Crystal record: Ba4AsSe2Cl (P2/m)

The starting structure is a calculated one from the Alexandria database (agm004822769).

HSE06: hybrid DFT (our DFT code), gave the structure
r2SCAN: meta-GGA DFT (our DFT code), relaxed for itself
PET-MAD-S 1.6+D3(BJ): machine-learned potential, relaxed for itself
GLLB-SC: DFT with a model potential (GPAW), at the HSE06 geometry

Computing times, on virtual CPUs of a shared AMD EPYC server
Method | k-points | One run
HSE06 (our DFT code) | 3×5×3 | 51 s on 2 CPUs
r2SCAN (our DFT code) | 3×5×3 | 48 s on 1 CPU
GLLB-SC (GPAW) | 3×5×3 | not given
DSH (our DFT code) | 2×3×2 | 94 s on 1 CPU
PET-MAD-S 1.6+D3(BJ) | n/a | under 1 s on 1 CPU
One run is the wall time to compute the 8-atom cell from scratch, at fixed geometry with those k-points, plus any analysis of its bands, orbitals and charges, which differs between methods. One run of DSH (our DFT code) leaves out the run for its permittivity.

The crystal is monoclinic (P2/m). Its primitive cell in fractional coordinates:
a, b, c = 8.083, 4.715, 8.106 Å; α, β, γ = 90°, 108.88°, 90°
Cl 0.5 0.5 0
As 0 0 0
Se 0 0.5 0.5
Se 0.5 0 0.5
Ba 0.2347 0 0.7437
Ba 0.7653 0 0.2563
Ba 0.2412 0.5 0.2455
Ba 0.7588 0.5 0.7545

Property | Method and value
Band gap (eV) | HSE06 gives 1.20, r2SCAN gives 0.81, GLLB-SC gives 1.96
Formation energy (eV/atom) | HSE06 gives −2.074, r2SCAN gives −2.180, PET-MAD-S 1.6+D3(BJ) gives −2.238
Volume per atom (Å³) | HSE06 gives 36.54, r2SCAN gives 36.61, PET-MAD-S 1.6+D3(BJ) gives 35.81
Bulk modulus (GPa) | PET-MAD-S 1.6+D3(BJ) gives 35
Harmonic-mean electron mass (m_e) | r2SCAN gives 0.416
Harmonic-mean hole mass (m_e) | r2SCAN gives 0.53, GLLB-SC gives 0.58
Shear modulus (GPa) | PET-MAD-S 1.6+D3(BJ) gives 22
Debye temperature from elasticity (K) | PET-MAD-S 1.6+D3(BJ) gives 215
Highest TO phonon at Γ (cm⁻¹) | HSE06 gives 146, r2SCAN gives 147, PET-MAD-S 1.6+D3(BJ) gives 147

In HSE06 the gap is direct.

At 0 K, HSE06 finds no imaginary vibration at the zone centre.